Relaxed structures: SrCaZn4P4

Films of SrCaZn4P4 with (010) faces were cut to different thicknesses. Each has the bulk's composition, and bare surfaces. Indices refer to the conventional cell of the ordered crystal (C2/m). On the hexagonal axes of the simpler crystal in which Sr and Ca aren't told apart, (010) is of the type {11-20}. The in-plane lattice was held at the bulk's, and all atoms relaxed.

SrCaZn4P4 (C2/m), relaxed in r2SCAN+D3(BJ)-ATM:
{"group": "C2/m", "cell": {"a": 15.514, "b": 4.031, "c": 6.975, "beta": 116.69}, "sites": [["Ca", "2d", 0, 0.5, 0.5], ["P", "4i", 0.1346, 0, 0.7974], ["P", "4i", 0.1348, 0.5, 0.3056], ["Sr", "2a", 0, 0, 0], ["Zn", "4i", 0.184, 0.5, 0.0179], ["Zn", "4i", 0.185, 0, 0.5176]]}

The (010) surface of SrCaZn4P4 (C2/m), 4.0 Å film, relaxed in r2SCAN:
20
Lattice="13.9361 0.0001 0 -0.0037 7.0071 0 0 0 15.0085" pbc="T T F"
P 5.024 1.139 6.332
P 8.909 5.868 6.332
Sr 6.966 3.504 6.352
P 12.149 1.173 6.543
P 1.784 5.834 6.543
Zn 9.706 1.004 6.806
Zn 4.226 6.003 6.806
Zn 2.625 0.984 6.924
Ca -0.002 3.504 6.908
Zn 11.307 6.024 6.924
Ca 6.968 0 8.101
Zn 4.341 2.52 8.085
Zn 9.591 4.487 8.085
Zn 11.196 2.5 8.202
Zn 2.736 4.507 8.202
P 8.753 2.331 8.466
P 5.179 4.676 8.466
Sr 0 0 8.657
P 1.943 2.364 8.676
P 11.99 4.643 8.676

The (010) surface of SrCaZn4P4 (C2/m), 4.0 Å film, relaxed in PBEsol:
20
Lattice="13.7622 0.0003 0 -0.0035 6.9506 0 0 0 15.0085" pbc="T T F"
P 4.967 1.133 6.314
P 8.791 5.818 6.314
Sr 6.879 3.475 6.371
P 12.013 1.164 6.532
P 1.746 5.787 6.532
Zn 9.577 1.005 6.799
Zn 4.182 5.946 6.799
Zn 2.581 0.987 6.919
Ca -0.002 3.475 6.924
Zn 11.177 5.964 6.919
Ca 6.881 0 8.085
Zn 4.298 2.489 8.089
Zn 9.461 4.462 8.089
Zn 11.064 2.47 8.209
Zn 2.694 4.48 8.209
P 8.628 2.312 8.476
P 5.13 4.639 8.476
Sr 0 0 8.637
P 1.912 2.343 8.694
P 11.847 4.608 8.694

The (010) surface of SrCaZn4P4 (C2/m), 4.0 Å film, relaxed in r2SCAN+D3(BJ)-ATM:
20
Lattice="13.8606 0.0002 0 -0.0035 6.9755 0 0 0 15.0085" pbc="T T F"
P 4.995 1.136 6.322
Sr 6.929 3.488 6.34
P 8.862 5.84 6.322
P 12.09 1.17 6.539
P 1.767 5.806 6.539
Zn 9.652 1.005 6.799
Zn 4.205 5.971 6.799
Zn 2.605 0.985 6.919
Ca -0.002 3.488 6.907
Zn 11.252 5.991 6.919
Ca 6.93 0 8.101
Zn 4.324 2.503 8.09
Zn 9.533 4.473 8.09
Zn 11.137 2.483 8.209
Zn 2.72 4.493 8.209
P 8.699 2.318 8.47
P 5.158 4.657 8.47
Sr 0 0 8.668
P 1.933 2.352 8.687
P 11.924 4.624 8.687

The (010) surface of SrCaZn4P4 (C2/m), 6.0 Å film, relaxed in r2SCAN:
30
Lattice="13.9361 0.0001 0 -0.0037 7.0071 0 0 0 17.0171" pbc="T T F"
Sr 6.966 3.504 6.306
P 5.031 1.126 6.409
P 11.977 1.258 6.383
P 1.955 5.75 6.383
P 8.902 5.881 6.409
Ca -0.002 3.504 6.562
Zn 2.709 0.966 6.815
Zn 9.667 1.065 6.84
Zn 4.265 5.942 6.84
Zn 11.223 6.041 6.815
Sr 0 0 8.509
Ca 6.968 0 8.509
Zn 4.615 2.215 8.509
Zn 11.492 2.284 8.509
P 1.802 2.413 8.509
P 8.703 2.453 8.509
P 5.23 4.554 8.509
P 12.13 4.594 8.509
Zn 2.44 4.723 8.509
Zn 9.317 4.793 8.509
Zn 2.709 0.966 10.202
Zn 9.667 1.065 10.178
Zn 4.265 5.942 10.178
Zn 11.223 6.041 10.202
Ca -0.002 3.504 10.455
P 5.031 1.126 10.608
P 11.977 1.258 10.634
P 1.955 5.75 10.634
P 8.902 5.881 10.608
Sr 6.966 3.504 10.711

The (010) surface of SrCaZn4P4 (C2/m), 6.0 Å film, relaxed in PBEsol:
30
Lattice="13.7622 0.0003 0 -0.0035 6.9506 0 0 0 17.0171" pbc="T T F"
Sr 6.879 3.475 6.331
P 4.986 1.114 6.407
P 11.842 1.247 6.383
P 1.916 5.704 6.383
P 8.773 5.836 6.407
Ca -0.002 3.475 6.58
Zn 2.668 0.963 6.82
Zn 9.536 1.065 6.843
Zn 4.223 5.886 6.843
Zn 11.09 5.987 6.82
Sr 0 0 8.509
Ca 6.881 0 8.509
Zn 4.549 2.179 8.509
Zn 11.343 2.25 8.509
P 1.781 2.403 8.509
P 8.588 2.449 8.509
P 5.171 4.502 8.509
P 11.978 4.547 8.509
Zn 2.416 4.701 8.509
Zn 9.21 4.771 8.509
Zn 2.668 0.963 10.197
Zn 9.536 1.065 10.174
Zn 4.223 5.886 10.174
Zn 11.09 5.987 10.197
Ca -0.002 3.475 10.437
P 4.986 1.114 10.61
P 11.842 1.247 10.634
P 1.916 5.704 10.634
P 8.773 5.836 10.61
Sr 6.879 3.475 10.686

The (010) surface of SrCaZn4P4 (C2/m), 6.0 Å film, relaxed in r2SCAN+D3(BJ)-ATM:
30
Lattice="13.8606 0.0002 0 -0.0035 6.9755 0 0 0 17.0171" pbc="T T F"
Sr 6.929 3.488 6.302
P 5.01 1.121 6.409
P 11.918 1.254 6.383
P 1.939 5.721 6.383
P 8.847 5.855 6.409
Ca -0.002 3.488 6.561
Zn 2.691 0.964 6.813
Zn 9.611 1.065 6.838
Zn 4.246 5.911 6.838
Zn 11.166 6.011 6.813
Sr 0 0 8.509
Ca 6.93 0 8.509
Zn 4.585 2.203 8.509
Zn 11.423 2.273 8.509
P 1.795 2.402 8.509
P 8.653 2.444 8.509
P 5.204 4.531 8.509
P 12.062 4.573 8.509
Zn 2.434 4.703 8.509
Zn 9.272 4.773 8.509
Zn 2.691 0.964 10.204
Zn 9.611 1.065 10.179
Zn 4.246 5.911 10.179
Zn 11.166 6.011 10.204
Ca -0.002 3.488 10.456
P 5.01 1.121 10.608
P 11.918 1.254 10.634
P 1.939 5.721 10.634
P 8.847 5.855 10.608
Sr 6.929 3.488 10.715

The (010) surface of SrCaZn4P4 (C2/m), 8.0 Å film, relaxed in r2SCAN:
40
Lattice="13.9361 0.0001 0 -0.0037 7.0071 0 0 0 19.0256" pbc="T T F"
P 5.032 1.161 6.436
P 11.977 1.246 6.387
Sr 6.966 3.504 6.379
P 1.955 5.761 6.387
P 8.901 5.846 6.436
Ca -0.002 3.504 6.63
Zn 2.703 0.986 6.812
Zn 9.671 1.034 6.813
Zn 4.262 5.973 6.813
Zn 11.23 6.022 6.812
Sr 0 0 8.351
Ca 6.968 0 8.359
Zn 4.475 2.307 8.485
Zn 11.402 2.302 8.49
P 1.847 2.402 8.506
P 8.784 2.375 8.503
P 5.149 4.632 8.503
P 12.085 4.605 8.506
Zn 2.531 4.705 8.49
Zn 9.457 4.7 8.485
P 5.119 1.101 10.52
P 12.118 1.129 10.523
Zn 2.491 1.197 10.54
Zn 9.501 1.201 10.536
Zn 4.432 5.806 10.536
Zn 11.442 5.81 10.54
P 1.814 5.879 10.523
P 8.813 5.906 10.52
Ca -0.002 3.504 10.667
Sr 6.966 3.504 10.675
Zn 4.264 2.518 12.214
Zn 11.231 2.47 12.212
Zn 2.701 4.537 12.212
Zn 9.669 4.489 12.214
Ca 6.968 0 12.396
Sr 0 0 12.646
P 1.934 2.343 12.589
P 8.925 2.258 12.638
P 5.007 4.749 12.638
P 11.998 4.665 12.589

The (010) surface of SrCaZn4P4 (C2/m), 8.0 Å film, relaxed in PBEsol:
40
Lattice="13.7622 0.0003 0 -0.0035 6.9506 0 0 0 19.0256" pbc="T T F"
P 4.98 1.155 6.443
P 11.838 1.239 6.397
Sr 6.879 3.475 6.42
P 1.921 5.712 6.397
P 8.778 5.796 6.443
Ca -0.002 3.475 6.657
Zn 2.658 0.983 6.822
Zn 9.536 1.032 6.822
Zn 4.223 5.919 6.822
Zn 11.101 5.968 6.822
Sr 0 0 8.356
Ca 6.881 0 8.37
Zn 4.415 2.282 8.493
Zn 11.254 2.276 8.499
P 1.815 2.388 8.519
P 8.661 2.362 8.516
P 5.098 4.589 8.516
P 11.943 4.563 8.519
Zn 2.504 4.675 8.499
Zn 9.344 4.669 8.493
P 5.064 1.087 10.507
P 11.981 1.114 10.51
Zn 2.465 1.193 10.533
Zn 9.387 1.2 10.527
P 1.778 5.837 10.51
Zn 4.372 5.751 10.527
Zn 11.294 5.757 10.533
P 8.695 5.864 10.507
Ca -0.002 3.475 10.656
Sr 6.879 3.475 10.669
Zn 11.105 2.444 12.204
Zn 4.222 2.492 12.204
Zn 2.653 4.507 12.204
Zn 9.537 4.459 12.204
Ca 6.881 0 12.369
Sr 0 0 12.606
P 8.804 2.237 12.629
P 1.899 2.32 12.583
P 11.86 4.631 12.583
P 4.955 4.714 12.629

The (010) surface of SrCaZn4P4 (C2/m), 8.0 Å film, relaxed in r2SCAN+D3(BJ)-ATM:
40
Lattice="13.8606 0.0002 0 -0.0035 6.9755 0 0 0 19.0256" pbc="T T F"
P 5.008 1.157 6.439
P 11.917 1.243 6.39
Sr 6.929 3.488 6.379
P 1.94 5.733 6.39
P 8.849 5.819 6.439
Ca -0.002 3.488 6.631
Zn 2.683 0.984 6.814
Zn 9.615 1.033 6.816
Zn 4.242 5.943 6.816
Zn 11.174 5.992 6.814
Sr 0 0 8.357
Ca 6.93 0 8.367
Zn 4.45 2.296 8.489
Zn 11.338 2.291 8.494
P 1.834 2.392 8.511
P 8.732 2.365 8.507
P 5.125 4.611 8.507
P 12.023 4.583 8.511
Zn 2.519 4.685 8.494
Zn 9.408 4.68 8.489
P 5.094 1.096 10.514
P 12.057 1.123 10.518
Zn 2.479 1.192 10.537
Zn 9.451 1.198 10.532
Zn 4.406 5.778 10.532
Zn 11.378 5.784 10.537
P 1.8 5.853 10.518
P 8.763 5.88 10.514
Ca -0.002 3.488 10.659
Sr 6.929 3.488 10.669
Zn 4.245 2.504 12.212
Zn 11.174 2.455 12.209
Zn 2.683 4.52 12.209
Zn 9.612 4.472 12.212
Ca 6.93 0 12.395
Sr 0 0 12.646
P 8.872 2.245 12.636
P 1.921 2.331 12.587
P 11.937 4.645 12.587
P 4.985 4.731 12.636
